Relaxed structures: MgCd3Zn2Se6

In MgCd3Zn2Se6, one Se atom in 18 (site 4 of 6) was replaced by S or As. All runs used one cell of 36 atoms, in which the atoms and the lattice relaxed.

S substituting for Se (site 4 of 6) in MgCd3Zn2Se6 (Cm), 1 in 18, relaxed in r2SCAN (VASP):
36
Lattice="-7.7845 6.2752 0.0066 7.7845 6.2752 -0.0066 2.6963 0 -9.6347" pbc="T T T"
Mg 10.439 6.27 -9.63
Mg 2.654 8.372 -9.623
Cd 6.799 4.183 -9.154
Cd -0.899 6.267 -9.113
Cd 6.885 8.375 -9.12
Se -1.214 4.183 -7.552
Se 6.572 6.272 -7.571
Se -1.212 8.371 -7.565
Se 3.21 4.183 -7.09
Se -4.589 6.276 -7.054
Se 3.195 8.367 -7.06
Zn -3.374 4.183 -6.373
Zn 4.417 6.274 -6.382
Zn -3.367 8.369 -6.376
Cd 0.834 4.183 -5.903
Cd 8.603 6.276 -5.888
Cd 0.818 8.366 -5.881
Se 0.48 2.101 -4.342
Se 0.48 6.266 -4.342
Se 0.469 10.459 -4.342
Se -2.906 4.183 -3.935
Se 4.863 6.27 -3.933
Se -2.921 8.372 -3.926
Zn 6.066 4.183 -3.239
Zn -1.716 6.278 -3.236
Zn 6.068 8.364 -3.243
Cd 2.521 2.148 -2.68
Cd 2.521 6.219 -2.68
Cd 2.535 10.459 -2.718
S 2.216 4.183 -1.197
Se -5.577 6.289 -1.18
Se 2.208 8.353 -1.187
Se -1.292 2.106 -0.78
Se -1.292 6.261 -0.78
Se -1.346 10.459 -0.771
Mg 0.064 4.183 -0.048

S substituting for Se (site 4 of 6) in MgCd3Zn2Se6 (Cm), 1 in 18, relaxed in PBEsol (VASP):
36
Lattice="-7.7318 6.2389 -0.0014 7.7318 6.2389 0.0014 2.6683 0 -9.5853" pbc="T T T"
Mg 10.347 6.233 -9.565
Mg 2.615 8.324 -9.567
Cd 6.738 4.159 -9.103
Cd -0.907 6.231 -9.068
Cd 6.824 8.326 -9.066
Se -1.205 4.159 -7.516
Se 6.528 6.235 -7.528
Se -1.204 8.323 -7.53
Se 3.187 4.159 -7.04
Se -4.559 6.239 -7.012
Se 3.172 8.318 -7.011
Zn -3.355 4.159 -6.343
Zn 4.382 6.238 -6.342
Zn -3.35 8.319 -6.343
Cd 0.824 4.159 -5.871
Cd 0.809 8.317 -5.851
Cd 8.541 6.241 -5.85
Se 0.478 2.089 -4.321
Se 0.478 6.23 -4.321
Se 0.469 10.398 -4.324
Se -2.89 4.159 -3.92
Se 4.826 6.234 -3.91
Se -2.906 8.324 -3.911
Zn 6.019 4.159 -3.228
Zn -1.713 6.243 -3.227
Zn 6.019 8.315 -3.226
Cd 2.501 2.136 -2.664
Cd 2.501 6.182 -2.664
Cd 2.516 10.398 -2.702
S 2.213 4.159 -1.197
Se -5.534 6.253 -1.185
Se 2.198 8.304 -1.183
Se -1.299 2.096 -0.788
Se -1.299 6.223 -0.788
Se -1.355 10.398 -0.782
Mg 0.063 4.159 -0.044

As substituting for Se (site 4 of 6) in MgCd3Zn2Se6 (Cm), 1 in 18, spin-polarized, relaxed in r2SCAN (VASP):
36
Lattice="-7.8367 6.2539 0.0369 7.8367 6.2539 -0.0369 2.7519 0 -9.6695" pbc="T T T"
Mg 2.627 4.169 -9.611
Cd 6.94 4.169 -9.266
Cd 6.906 8.316 -9.158
Cd -0.93 6.276 -9.121
Se -1.202 4.169 -7.569
Se 6.646 6.221 -7.602
Se -1.191 8.372 -7.565
Se 3.204 4.169 -7.051
Se -4.59 6.26 -7.063
Se 3.247 8.333 -7.1
Zn -3.363 4.169 -6.386
Zn 4.474 6.24 -6.43
Zn -3.363 8.352 -6.393
Cd 8.703 6.26 -5.95
Cd 0.818 4.169 -5.872
Cd 0.866 8.332 -5.913
Se 0.526 10.423 -4.364
Se 0.511 2.073 -4.329
Se 0.511 6.265 -4.329
Se 4.962 6.254 -3.993
Se -2.874 8.338 -3.956
Se -2.895 4.169 -3.94
Zn -1.691 2.084 -3.227
Zn -1.691 6.255 -3.227
Zn -1.667 10.423 -3.248
Cd 2.638 2.192 -2.734
Cd 2.638 6.147 -2.734
Cd 2.599 10.423 -2.742
Se -5.619 6.291 -1.201
Se 2.218 8.301 -1.238
As 2.13 4.169 -1.143
Se -1.38 2.069 -0.759
Se -1.38 6.269 -0.759
Se -1.292 10.423 -0.783
Mg 7.813 6.269 -0.041
Mg -0.023 8.323 -0.004

As substituting for Se (site 4 of 6) in MgCd3Zn2Se6 (Cm), 1 in 18, spin-polarized, relaxed in PBEsol (VASP):
36
Lattice="-7.7833 6.2246 0.0326 7.7833 6.2246 -0.0326 2.7281 0 -9.6059" pbc="T T T"
Mg 10.481 6.241 -9.635
Mg 2.697 8.283 -9.603
Mg 2.591 4.15 -9.54
Cd 6.875 4.15 -9.22
Cd -0.941 6.245 -9.064
Cd 6.843 8.279 -9.097
Se 6.605 6.187 -7.558
Se -1.186 4.15 -7.519
Se -1.179 8.337 -7.525
Se 3.188 4.15 -6.988
Se -4.553 6.232 -7.004
Se 3.231 8.292 -7.037
Zn 4.449 6.21 -6.38
Zn -3.34 4.15 -6.341
Zn -3.334 8.314 -6.347
Cd 8.643 6.236 -5.911
Cd 0.859 8.289 -5.879
Cd 0.817 4.15 -5.825
Se 0.516 2.06 -4.3
Se 0.516 6.239 -4.3
Se 0.522 10.374 -4.348
Se 4.927 6.225 -3.961
Se -2.872 4.15 -3.916
Se -2.856 8.299 -3.929
Zn -1.683 6.227 -3.215
Zn 6.1 8.297 -3.248
Zn -1.661 10.374 -3.231
Cd 2.624 2.181 -2.698
Cd 2.624 6.119 -2.698
Cd 2.581 10.374 -2.734
Se -5.579 6.25 -1.207
Se 2.205 8.274 -1.24
As 2.105 4.15 -1.147
Se -1.39 2.058 -0.763
Se -1.39 6.241 -0.763
Se -1.298 10.374 -0.785
